Relaxed structures: MgGa2SnAs4

In MgGa2SnAs4, one Ga atom in 8 was replaced by Al, Ge or Tl. All runs used one cell of 32 atoms, in which the atoms and the lattice relaxed.

Al substituting for Ga in MgGa2SnAs4 (I-42m), 1 in 8, relaxed in r2SCAN (VASP):
{"group": "I-4", "cell": {"a": 8.271, "c": 23.491}, "sites": [["Al", "2c", 0, 0.5, 0.25], ["As", "8g", 0.0012, 0.2504, 0.1918], ["As", "8g", 0.0029, 0.7499, 0.9416], ["As", "8g", 0.0033, 0.75, 0.4415], ["As", "8g", 0.0035, 0.25, 0.6915], ["Ga", "2a", 0, 0, 0], ["Ga", "2b", 0, 0, 0.5], ["Ga", "2d", 0, 0.5, 0.75], ["Ga", "4e", 0, 0, 0.25], ["Ga", "4f", 0, 0.5, 0], ["Mg", "8g", 0.2485, 0.2496, 0.1253], ["Sn", "8g", 0.2492, 0.7501, 0.6249]]}

Al substituting for Ga in MgGa2SnAs4 (I-42m), 1 in 8, relaxed in PBEsol (GPAW):
{"group": "I-4", "cell": {"a": 8.285, "c": 23.47}, "sites": [["Al", "2c", 0, 0.5, 0.25], ["As", "8g", 0.0007, 0.2506, 0.1917], ["As", "8g", 0.0027, 0.7499, 0.9414], ["As", "8g", 0.0031, 0.75, 0.4413], ["As", "8g", 0.0033, 0.25, 0.6913], ["Ga", "2a", 0, 0, 0], ["Ga", "2b", 0, 0, 0.5], ["Ga", "2d", 0, 0.5, 0.75], ["Ga", "4e", 0, 0, 0.25], ["Ga", "4f", 0, 0.5, 0], ["Mg", "8g", 0.2482, 0.2496, 0.1253], ["Sn", "8g", 0.2491, 0.7501, 0.6249]]}

Ge substituting for Ga in MgGa2SnAs4 (I-42m), 1 in 8, relaxed in r2SCAN (VASP):
{"group": "I-4", "cell": {"a": 8.311, "c": 23.483}, "sites": [["As", "8g", 0.0014, 0.2456, 0.191], ["As", "8g", 0.0026, 0.7503, 0.4414], ["As", "8g", 0.0027, 0.2504, 0.6916], ["As", "8g", 0.0034, 0.7496, 0.9419], ["Ga", "2a", 0, 0, 0], ["Ga", "2b", 0, 0, 0.5], ["Ga", "2d", 0, 0.5, 0.75], ["Ga", "4e", 0, 0, 0.2505], ["Ga", "4f", 0, 0.5, 0.0003], ["Ge", "2c", 0, 0.5, 0.25], ["Mg", "8g", 0.2492, 0.25, 0.6249], ["Sn", "8g", 0.2482, 0.7491, 0.6245]]}

Ge substituting for Ga in MgGa2SnAs4 (I-42m), 1 in 8, relaxed in PBEsol (GPAW):
{"group": "I-4", "cell": {"a": 8.325, "c": 23.452}, "sites": [["As", "8g", 0.0012, 0.2477, 0.1913], ["As", "8g", 0.0021, 0.2506, 0.6913], ["As", "8g", 0.0025, 0.7496, 0.4417], ["As", "8g", 0.0028, 0.7506, 0.9412], ["Ga", "2a", 0, 0, 0], ["Ga", "2b", 0, 0, 0.5], ["Ga", "2d", 0, 0.5, 0.75], ["Ga", "4e", 0, 0, 0.251], ["Ga", "4f", 0, 0.5, 0.5005], ["Ge", "2c", 0, 0.5, 0.25], ["Mg", "8g", 0.2491, 0.7507, 0.3751], ["Sn", "8g", 0.2486, 0.7504, 0.6245]]}

Tl substituting for Ga in MgGa2SnAs4 (I-42m), 1 in 8, relaxed in r2SCAN (VASP):
{"group": "I-4", "cell": {"a": 8.332, "c": 23.576}, "sites": [["As", "8g", 0.0008, 0.7519, 0.4407], ["As", "8g", 0.0023, 0.2499, 0.6921], ["As", "8g", 0.0034, 0.234, 0.1863], ["As", "8g", 0.0037, 0.7464, 0.9437], ["Ga", "2a", 0, 0, 0], ["Ga", "2b", 0, 0, 0.5], ["Ga", "2d", 0, 0.5, 0.75], ["Ga", "4e", 0, 0, 0.2494], ["Ga", "4f", 0, 0.5, 0.0026], ["Mg", "8g", 0.2445, 0.2517, 0.6235], ["Sn", "8g", 0.2452, 0.2538, 0.8762], ["Tl", "2c", 0, 0.5, 0.25]]}

Tl substituting for Ga in MgGa2SnAs4 (I-42m), 1 in 8, relaxed in PBEsol (GPAW):
{"group": "I-4", "cell": {"a": 8.34, "c": 23.552}, "sites": [["As", "8g", 0.0003, 0.752, 0.4405], ["As", "8g", 0.0018, 0.2499, 0.692], ["As", "8g", 0.0034, 0.2355, 0.1864], ["As", "8g", 0.0035, 0.7466, 0.9434], ["Ga", "2a", 0, 0, 0], ["Ga", "2b", 0, 0, 0.5], ["Ga", "2d", 0, 0.5, 0.75], ["Ga", "4e", 0, 0, 0.2494], ["Ga", "4f", 0, 0.5, 0.0026], ["Mg", "8g", 0.2443, 0.2515, 0.6236], ["Sn", "8g", 0.2453, 0.2535, 0.8761], ["Tl", "2c", 0, 0.5, 0.25]]}
